Relaxed structures: HfTiCu3

In HfTiCu3, every Cu atom was replaced by Ru or Ag. Each began in the structure of HfTiCu3, and the atoms and the lattice relaxed within its symmetry.

HfTiCu3 (P4mm), spin-polarized, relaxed in PBEsol (VASP):
{"group": "P4mm", "cell": {"a": 3.173, "c": 14.209}, "sites": [["Cu", "1a", 0, 0, 0.2599], ["Cu", "1a", 0, 0, 0.4503], ["Cu", "1a", 0, 0, 0.8368], ["Cu", "1b", 0.5, 0.5, 0.173], ["Cu", "1b", 0.5, 0.5, 0.5351], ["Cu", "1b", 0.5, 0.5, 0.7502], ["Hf", "1a", 0, 0, 0.0626], ["Hf", "1a", 0, 0, 0.6436], ["Ti", "1b", 0.5, 0.5, 0.3539], ["Ti", "1b", 0.5, 0.5, 0.9347]]}

HfTiAg3 (P4mm), held on the lattice of HfTiCu3, spin-polarized, relaxed in PBEsol (VASP):
{"group": "P4mm", "cell": {"a": 3.173, "c": 14.21}, "sites": [["Ag", "1a", 0, 0, 0.2564], ["Ag", "1a", 0, 0, 0.4466], ["Ag", "1a", 0, 0, 0.849], ["Ag", "1b", 0.5, 0.5, 0.1592], ["Ag", "1b", 0.5, 0.5, 0.5414], ["Ag", "1b", 0.5, 0.5, 0.7517], ["Hf", "1a", 0, 0, 0.054], ["Hf", "1a", 0, 0, 0.6469], ["Ti", "1b", 0.5, 0.5, 0.3509], ["Ti", "1b", 0.5, 0.5, 0.9439]]}
